Crystal record: Zr6CP5 (C2/m)

This crystal was derived from Ti6CN5 (C2/m; itself made from TiN by substitution) by replacing Ti by Zr, then replacing N by P.

We optimised the atoms and lattice with plane-wave PBEsol in VASP, keeping the symmetry. For comparison we relaxed it with the machine-learned potential SevenNet-l3i5.

Computing times, on virtual CPUs of a shared server
Method | k-points | One run
PBEsol (VASP) | 6×6×6 | not given
rSCAN (Quantum ESPRESSO) | 6×6×6 | 13 min on 16 CPUs
SevenNet-l3i5 | n/a | 1 s on 1 CPU
One run is the wall time to compute the 12-atom cell from scratch, at fixed geometry with those k-points, plus any analysis of its bands, orbitals and charges, which differs between methods.

The density of states is a broadened average over interpolated bands, and can be 20% or more from the value at the Fermi level itself. The formation energy's elemental references include diamond-cubic C and orthorhombic P.

The crystal is monoclinic (C2/m). Its primitive cell in fractional coordinates:
a, b, c = 6.305, 6.305, 6.327 Å; α, β, γ = 99.57°, 99.57°, 119.85°
C 0 0 0.5
P 0.5 0.5 0
P 0.1747 0.8253 0
P 0.665 0.335 0.5
P 0.8253 0.1747 0
P 0.335 0.665 0.5
Zr 0.7735 0.7735 0.7342
Zr 0.2265 0.2265 0.2658
Zr 0.3812 0.0752 0.7292
Zr 0.9248 0.6188 0.2708
Zr 0.0752 0.3812 0.7292
Zr 0.6188 0.9248 0.2708

At 0 K, SevenNet-l3i5 finds no imaginary vibration at the zone centre.

Method | Formation energy (eV/atom) | Volume per atom (Å³) | Bulk modulus (GPa) | Density of states within 0.4 eV of E_F (states/eV per atom)
PBEsol | −1.323 | 17.15 | n/a | 0.36
SevenNet-l3i5 | −1.293 | 17.63 | 135 | n/a

It has no band gap in PBEsol, and the states at the Fermi level are mainly Zr d.